Relaxed structures: Si5C4Ge

The amount of B in Si5C4Ge was varied, by putting it in place of one C atom (site 1 of 2) in cells of 20 and 10 atoms. In each cell the atoms and the lattice relaxed.

Si5C4Ge (Imm2), relaxed in PBEsol (VASP):
{"group": "Imm2", "cell": {"a": 3.133, "b": 16.492, "c": 4.594}, "sites": [["C", "4d", 0, 0.1112, 0.9968], ["C", "4d", 0, 0.2929, 0.9936], ["Ge", "2b", 0, 0.5, 0.9873], ["Si", "2a", 0, 0, 0.8554], ["Si", "4d", 0, 0.2014, 0.7348], ["Si", "4d", 0, 0.3804, 0.7284]]}

B substituting for C (site 1 of 2) in Si5C4Ge (Imm2), 12.5% B, relaxed in r2SCAN (VASP):
20
Lattice="3.1513 -0.0006 -4.6705 3.1517 0.0009 4.6708 -1.5762 -8.2525 -2.3367" pbc="T T T"
Si 1.567 -4.911 -3.575
Si 1.572 -8.163 -3.018
C 1.582 -3.437 -2.365
C 1.576 -6.376 -2.341
Si 0.003 -6.278 -1.268
Si 3.147 -6.288 -1.267
Si 0.001 -3.32 -1.247
Si 3.15 -3.338 -1.242
C 3.154 -4.874 -0.029
C -0.003 -4.837 -0.031
C 0 -1.818 -0.004
B 3.152 -1.781 -0.009
Si 1.584 -4.941 1.091
Si 1.556 -1.992 1.092
Si 4.747 -1.982 1.093
C 1.575 -6.449 2.321
C 1.569 -3.459 2.305
Ge 1.545 -0.001 2.274
Ge 4.758 -0.003 2.27
Si 3.154 -0.018 3.941

B substituting for C (site 1 of 2) in Si5C4Ge (Imm2), 12.5% B, relaxed in PBEsol (VASP):
20
Lattice="3.1438 -0.0012 -4.6647 3.1443 0.0015 4.665 -1.5725 -8.2612 -2.3348" pbc="T T T"
Si 1.563 -4.915 -3.574
Si 1.568 -8.167 -2.994
C 1.578 -3.446 -2.36
C 1.572 -6.374 -2.342
Si 0.003 -6.276 -1.269
Si 3.14 -6.287 -1.27
Si 0.001 -3.323 -1.248
Si 3.143 -3.343 -1.242
C 3.146 -4.873 -0.029
C -0.003 -4.836 -0.03
C 0 -1.825 -0.008
B 3.144 -1.784 -0.014
Si 1.58 -4.948 1.086
Si 1.551 -2.006 1.089
Si 4.737 -1.993 1.09
C 1.572 -6.453 2.313
C 1.565 -3.471 2.304
Ge 1.539 -0.003 2.265
Ge 4.749 -0.003 2.261
Si 3.148 -0.018 3.953

B substituting for C (site 1 of 2) in Si5C4Ge (Imm2), 25% B, relaxed in r2SCAN (VASP):
10
Lattice="-3.1189 0 0 0 0.0023 -4.743 1.5595 -8.3528 -2.3674" pbc="T T T"
Si 0 -6.349 -6.04
Ge 0 -8.337 -4.821
C 0 -4.939 -4.778
B 0 -1.802 -4.782
Si -1.559 -4.989 -3.643
Si -1.559 -2.031 -3.536
Si -1.559 -8.255 -3.071
C -1.559 -6.46 -2.39
C -1.559 -3.536 -2.403
Si 0 -3.409 -1.27

B substituting for C (site 1 of 2) in Si5C4Ge (Imm2), 25% B, relaxed in PBEsol (VASP):
10
Lattice="-3.11 0 0 0 0.0012 -4.7352 1.555 -8.363 -2.3654" pbc="T T T"
Si 0 -6.349 -6.034
Ge 0 -8.351 -4.822
C 0 -4.939 -4.771
B 0 -1.807 -4.777
Si -1.555 -4.996 -3.641
Si -1.555 -2.045 -3.534
Si -1.555 -8.263 -3.046
C -1.555 -6.461 -2.392
C -1.555 -3.548 -2.399
Si 0 -3.413 -1.269
